Computed properties of Hf6RuTeSe (P-6)

Hf6RuTeSe was built from Zr6RuTe2 (P-62m) by replacing 50% of the Te by Se in an ordered pattern, then replacing Zr by Hf.

How was it computed?
We optimised the atoms and lattice with plane-wave r2SCAN in our DFT code, keeping the symmetry. For comparison we relaxed it with the hybrid HSE06 (our DFT code), PBEsol (VASP) and the machine-learned potential PET-OMat-S.

Computing times, on virtual CPUs of a shared AMD EPYC server
Method | k-points | One run
r2SCAN (our DFT code) | 5×5×8 | 87 s on 1 CPU
r2SCAN (VASP) | 5×5×8 | not given
PBEsol (VASP) | 5×5×8 | not given
revTPSS (VASP) | 5×5×8 | not given
r2SCAN-L (VASP) | 5×5×8 | not given
HSE06 (our DFT code) | 5×5×8 | 3.1 min on 8 CPUs
PET-OMat-S | n/a | under 1 s on 1 CPU
PBEsol+DMFT (w2dynamics) | 10×6×6 | not given
One run is the wall time to compute the 9-atom cell from scratch, at fixed geometry with those k-points, plus any analysis of its bands, orbitals and charges, which differs between methods. DMFT's k-points and times are for primitive cells, which can have fewer atoms, and one run covers its bands and all the iterations of its loop.

HSE06 tends to make a metal's bands too wide and its moments too large, so a GGA is often nearer to measurement. The density of states is a broadened average over interpolated bands, and can be 20% or more from the value at the Fermi level itself.

Where are the atoms?
The crystal is hexagonal (P-6). Its primitive cell in extended XYZ format, in Å:
9
Lattice="7.6978 0 0 -3.8489 6.6665 0 0 0 3.5179" pbc="T T T"
Hf -0.718 6.55 0
Hf 2.183 4.013 0
Hf -1.465 2.77 0
Hf 1.91 6.637 1.759
Hf 0.943 1.694 1.759
Hf -2.854 5.003 1.759
Ru 0 0 0
Se 0 4.444 1.759
Te 3.849 2.222 1.759

What is known of its stability?
At 0 K, PET-OMat-S finds no imaginary vibration in a supercell of 18 atoms.

What does the calculation predict?
Formation energy (eV/atom): r2SCAN gives −0.586, HSE06 gives −0.617, PBEsol gives −0.591, PET-OMat-S gives −0.483
Volume per atom (Å³): r2SCAN gives 20.06, HSE06 gives 20.06, PBEsol gives 19.52, PET-OMat-S gives 20.40
Bulk modulus (GPa): PET-OMat-S gives 116
Density of states at E_F (states/eV per atom): r2SCAN gives 0.53, HSE06 gives 0.42, PBEsol gives 0.59

It has no band gap in r2SCAN, and the states at the Fermi level are mainly Hf d. It has none in HSE06 either. Dynamical mean-field theory (PBEsol+DMFT in w2dynamics; U = 4.7 eV and J = 0.62 eV on Ru d; a static U of 3 eV on Se p and 2 eV on Te p) describes the paramagnet at 600 K. Such results depend on U and J, and some true Mott insulators stay metals. The paramagnet is a Fermi liquid. It has a mass enhancement of 1.0 and no large unscreened d moment.